Relaxed structures: BiAlTe3

Films of BiAlTe3 with (010) faces were cut to different thicknesses. Each has the bulk's composition, and bare surfaces. Indices refer to the conventional cell of the ordered crystal (P21/m). The in-plane lattice was held at the bulk's, and all atoms relaxed.

BiAlTe3 (P21/m), relaxed in PBEsol:
{"group": "P2_1/m", "cell": {"a": 8.168, "b": 4.14, "c": 10.709, "beta": 91.07}, "sites": [["Al", "2e", 0.4539, 0.25, 0.3806], ["Bi", "2e", 0.2084, 0.25, 0.9346], ["Te", "2e", 0.0194, 0.25, 0.1809], ["Te", "2e", 0.2808, 0.75, 0.4677], ["Te", "2e", 0.4898, 0.75, 0.8526]]}

The (010) surface of BiAlTe3 (P21/m), 4.1 Å film, relaxed in PBEsol:
10
Lattice="10.7086 -0.0007 0 -0.1525 8.1663 0 0 0 15.0702" pbc="T T F"
Te 4.85 5.123 5.804
Te 9.049 3.514 6.169
Bi 0.409 6.34 6.728
Te 1.823 0.853 7.183
Al 6.737 4.031 7.151
Al 3.819 4.134 7.919
Te 8.733 7.313 7.887
Bi 10.147 1.826 8.342
Te 1.507 4.652 8.901
Te 5.707 3.042 9.267

The (010) surface of BiAlTe3 (P21/m), 8.3 Å film, relaxed in PBEsol:
20
Lattice="10.7086 -0.0007 0 -0.1525 8.1663 0 0 0 19.2106" pbc="T T F"
Te 9.61 3.243 6.106
Bi 1.124 5.753 6.846
Te 9.196 6.758 7.084
Te 6.076 1.319 7.7
Al 7.581 3.448 7.735
Te 5.692 5.316 7.847
Te 2.151 0.106 8.22
Bi 10.122 1.158 8.29
Al 4.467 3.076 8.721
Te 1.875 3.843 9.072
Te 8.682 4.323 10.139
Al 6.089 5.09 10.49
Bi 0.434 7.008 10.921
Te 8.405 8.059 10.991
Te 4.864 2.849 11.363
Al 2.975 4.718 11.476
Te 4.48 6.846 11.51
Te 1.36 1.407 12.126
Bi 9.433 2.413 12.364
Te 0.946 4.922 13.105

The (010) surface of BiAlTe3 (P21/m), 12.4 Å film, relaxed in PBEsol:
30
Lattice="10.7086 -0.0007 0 -0.1525 8.1663 0 0 0 23.351" pbc="T T F"
Te 9.633 2.87 6.018
Bi 1.047 5.066 6.799
Te 9.317 6.448 7.143
Te 6.026 1.205 7.435
Al 7.672 3.216 7.733
Te 5.79 5.126 8.134
Bi 10.507 0.824 8.311
Te 2.274 7.571 8.445
Al 4.449 2.866 8.65
Te 1.885 3.401 9.121
Te 8.985 3.749 10.104
Al 6.499 4.316 10.576
Te 8.808 7.756 10.741
Bi 0.788 6.385 10.806
Te 5.107 2.089 11.153
Te 5.449 6.077 12.198
Bi 9.768 1.78 12.545
Te 1.748 0.41 12.61
Al 4.057 3.849 12.775
Te 1.572 4.417 13.247
Te 8.671 4.765 14.23
Al 6.107 5.3 14.701
Te 8.282 0.595 14.906
Bi 0.049 7.342 15.04
Te 4.766 3.039 15.217
Al 2.884 4.949 15.618
Te 4.53 6.96 15.916
Te 1.239 1.718 16.208
Bi 9.509 3.1 16.552
Te 0.923 5.296 17.333

The (010) surface of BiAlTe3 (P21/m), 16.6 Å film, relaxed in PBEsol:
40
Lattice="10.7086 -0.0007 0 -0.1525 8.1663 0 0 0 27.4914" pbc="T T F"
Te 9.719 2.979 5.853
Bi 0.676 5.448 6.427
Te 8.647 6.518 6.583
Te 5.73 2.974 6.683
Al 7.919 4.105 7.407
Bi 9.253 0.815 8.278
Te 1.167 8.142 8.351
Al 4.349 4.233 8.478
Te 1.72 3.97 8.715
Te 5.396 6.559 8.926
Te 8.803 3.921 9.957
Te 4.957 2.614 10.553
Al 6.429 4.895 10.63
Bi 0.426 6.236 10.598
Te 8.45 7.711 10.961
Te 1.832 0 12.617
Bi 10 1.628 12.653
Al 4.025 3.83 12.675
Te 1.477 4.119 12.87
Te 5.617 5.97 12.923
Te 4.94 2.196 14.568
Te 9.079 4.047 14.622
Al 6.531 4.336 14.816
Bi 0.557 6.538 14.839
Te 8.877 -0.001 14.875
Te 2.106 0.454 16.53
Bi 10.13 1.93 16.894
Al 4.127 3.27 16.862
Te 5.599 5.552 16.939
Te 1.754 4.244 17.534
Te 5.16 1.607 18.565
Te 8.836 4.196 18.776
Al 6.208 3.932 19.013
Te 9.389 0.024 19.14
Bi 1.303 7.35 19.213
Al 2.637 4.061 20.085
Te 4.826 5.191 20.808
Te 1.91 1.648 20.908
Bi 9.88 2.718 21.064
Te 0.837 5.186 21.638
